Relaxed structures: Pd5Cu4

Biaxial strain was applied to Pd5Cu4 in the (100) plane. Positive strain is tensile. Indices refer to the conventional cell of the ordered crystal (I4/mmm). On the cubic axes of the simpler crystal in which Cu and Pd aren't told apart, (100) is of the type {110}. The atoms and the rest of the lattice relaxed, so that the only stress is the imposed one.

Pd5Cu4 (I4/mmm), relaxed in PBEsol:
{"group": "I4/mmm", "cell": {"a": 8.036, "c": 3.69}, "sites": [["Cu", "8h", 0.1676, 0.1676, 0.5], ["Pd", "2a", 0, 0, 0], ["Pd", "8i", 0, 0.3279, 0]]}

Pd5Cu4 (I4/mmm), relaxed in HSE06:
{"group": "I4/mmm", "cell": {"a": 8.152, "c": 3.728}, "sites": [["Cu", "8h", 0.1679, 0.1679, 0.5], ["Pd", "2a", 0, 0, 0], ["Pd", "8i", 0, 0.3279, 0]]}

Pd5Cu4 (I4/mmm), relaxed in HSE12s:
{"group": "I4/mmm", "cell": {"a": 8.176, "c": 3.722}, "sites": [["Cu", "8h", 0.168, 0.168, 0.5], ["Pd", "2a", 0, 0, 0], ["Pd", "8i", 0, 0.3278, 0]]}

Pd5Cu4 (I4/mmm), -2% biaxial strain in the (100) plane, relaxed in r2SCAN:
{"group": "Immm", "cell": {"a": 3.626, "b": 7.944, "c": 8.301}, "sites": [["Cu", "8l", 0, 0.3321, 0.3314], ["Pd", "2a", 0, 0, 0], ["Pd", "4g", 0, 0.3282, 0], ["Pd", "4i", 0, 0, 0.325]]}

Pd5Cu4 (I4/mmm), -2% biaxial strain in the (100) plane, relaxed in PBEsol:
{"group": "Immm", "cell": {"a": 3.616, "b": 7.876, "c": 8.221}, "sites": [["Cu", "8l", 0, 0.1676, 0.1683], ["Pd", "2b", 0, 0.5, 0.5], ["Pd", "4h", 0, 0.1713, 0.5], ["Pd", "4j", 0, 0.5, 0.174]]}

Pd5Cu4 (I4/mmm), -2% biaxial strain in the (100) plane, relaxed in HSE06:
{"group": "Immm", "cell": {"a": 3.654, "b": 7.988, "c": 8.337}, "sites": [["Cu", "8l", 0, 0.3321, 0.3314], ["Pd", "2a", 0, 0, 0], ["Pd", "4g", 0, 0.3288, 0], ["Pd", "4i", 0, 0, 0.3259]]}

Pd5Cu4 (I4/mmm), -1% biaxial strain in the (100) plane, relaxed in r2SCAN:
{"group": "Immm", "cell": {"a": 3.663, "b": 8.025, "c": 8.197}, "sites": [["Cu", "8l", 0, 0.3321, 0.3317], ["Pd", "2a", 0, 0, 0], ["Pd", "4g", 0, 0.3276, 0], ["Pd", "4i", 0, 0, 0.3261]]}

Pd5Cu4 (I4/mmm), -1% biaxial strain in the (100) plane, relaxed in PBEsol:
{"group": "Immm", "cell": {"a": 3.653, "b": 7.956, "c": 8.122}, "sites": [["Cu", "8l", 0, 0.3324, 0.332], ["Pd", "2a", 0, 0, 0], ["Pd", "4g", 0, 0.3282, 0], ["Pd", "4i", 0, 0, 0.327]]}

Pd5Cu4 (I4/mmm), -1% biaxial strain in the (100) plane, relaxed in HSE06:
{"group": "Immm", "cell": {"a": 3.691, "b": 8.07, "c": 8.239}, "sites": [["Cu", "8l", 0, 0.3321, 0.3317], ["Pd", "2a", 0, 0, 0], ["Pd", "4g", 0, 0.3283, 0], ["Pd", "4i", 0, 0, 0.3269]]}

Pd5Cu4 (I4/mmm), +1% biaxial strain in the (100) plane, relaxed in r2SCAN:
{"group": "Immm", "cell": {"a": 3.737, "b": 8.027, "c": 8.187}, "sites": [["Cu", "8l", 0, 0.3326, 0.3321], ["Pd", "2a", 0, 0, 0], ["Pd", "4g", 0, 0.328, 0], ["Pd", "4i", 0, 0, 0.3267]]}

Pd5Cu4 (I4/mmm), +1% biaxial strain in the (100) plane, relaxed in PBEsol:
{"group": "Immm", "cell": {"a": 3.727, "b": 7.962, "c": 8.117}, "sites": [["Cu", "8l", 0, 0.3329, 0.3324], ["Pd", "2a", 0, 0, 0], ["Pd", "4g", 0, 0.3286, 0], ["Pd", "4i", 0, 0, 0.3276]]}

Pd5Cu4 (I4/mmm), +1% biaxial strain in the (100) plane, relaxed in HSE06:
{"group": "Immm", "cell": {"a": 3.766, "b": 8.076, "c": 8.233}, "sites": [["Cu", "8l", 0, 0.3325, 0.3321], ["Pd", "2a", 0, 0, 0], ["Pd", "4g", 0, 0.3287, 0], ["Pd", "4i", 0, 0, 0.3275]]}

Pd5Cu4 (I4/mmm), +2% biaxial strain in the (100) plane, relaxed in r2SCAN:
{"group": "Immm", "cell": {"a": 3.774, "b": 7.958, "c": 8.268}, "sites": [["Cu", "8l", 0, 0.3332, 0.3321], ["Pd", "2a", 0, 0, 0], ["Pd", "4g", 0, 0.3288, 0], ["Pd", "4i", 0, 0, 0.3264]]}

Pd5Cu4 (I4/mmm), +2% biaxial strain in the (100) plane, relaxed in PBEsol:
{"group": "Immm", "cell": {"a": 3.763, "b": 7.896, "c": 8.197}, "sites": [["Cu", "8l", 0, 0.3335, 0.3324], ["Pd", "2a", 0, 0, 0], ["Pd", "4g", 0, 0.3293, 0], ["Pd", "4i", 0, 0, 0.3273]]}

Pd5Cu4 (I4/mmm), +2% biaxial strain in the (100) plane, relaxed in HSE06:
{"group": "Immm", "cell": {"a": 3.803, "b": 8.01, "c": 8.315}, "sites": [["Cu", "8l", 0, 0.3331, 0.3321], ["Pd", "2a", 0, 0, 0], ["Pd", "4g", 0, 0.3294, 0], ["Pd", "4i", 0, 0, 0.3273]]}

Pd5Cu4 (I4/mmm), +2% biaxial strain in the (100) plane, relaxed in HSE12s:
{"group": "Immm", "cell": {"a": 3.797, "b": 8.032, "c": 8.339}, "sites": [["Cu", "8l", 0, 0.3329, 0.332], ["Pd", "2a", 0, 0, 0], ["Pd", "4g", 0, 0.3294, 0], ["Pd", "4i", 0, 0, 0.3272]]}

Pd5Cu4 (I4/mmm), +2% biaxial strain in the (100) plane, other dimensions held, relaxed in r2SCAN:
{"group": "Immm", "cell": {"a": 3.774, "b": 8.106, "c": 8.268}, "sites": [["Cu", "8l", 0, 0.3326, 0.3321], ["Pd", "2a", 0, 0, 0], ["Pd", "4g", 0, 0.3281, 0], ["Pd", "4i", 0, 0, 0.3267]]}

Pd5Cu4 (I4/mmm), +2% biaxial strain in the (100) plane, other dimensions held, relaxed in PBEsol:
{"group": "Immm", "cell": {"a": 3.763, "b": 8.036, "c": 8.197}, "sites": [["Cu", "8l", 0, 0.3329, 0.3324], ["Pd", "2a", 0, 0, 0], ["Pd", "4g", 0, 0.3288, 0], ["Pd", "4i", 0, 0, 0.3277]]}

Pd5Cu4 (I4/mmm), +2% biaxial strain in the (100) plane, other dimensions held, relaxed in HSE06:
{"group": "Immm", "cell": {"a": 3.803, "b": 8.152, "c": 8.315}, "sites": [["Cu", "8l", 0, 0.3325, 0.332], ["Pd", "2a", 0, 0, 0], ["Pd", "4g", 0, 0.3288, 0], ["Pd", "4i", 0, 0, 0.3276]]}
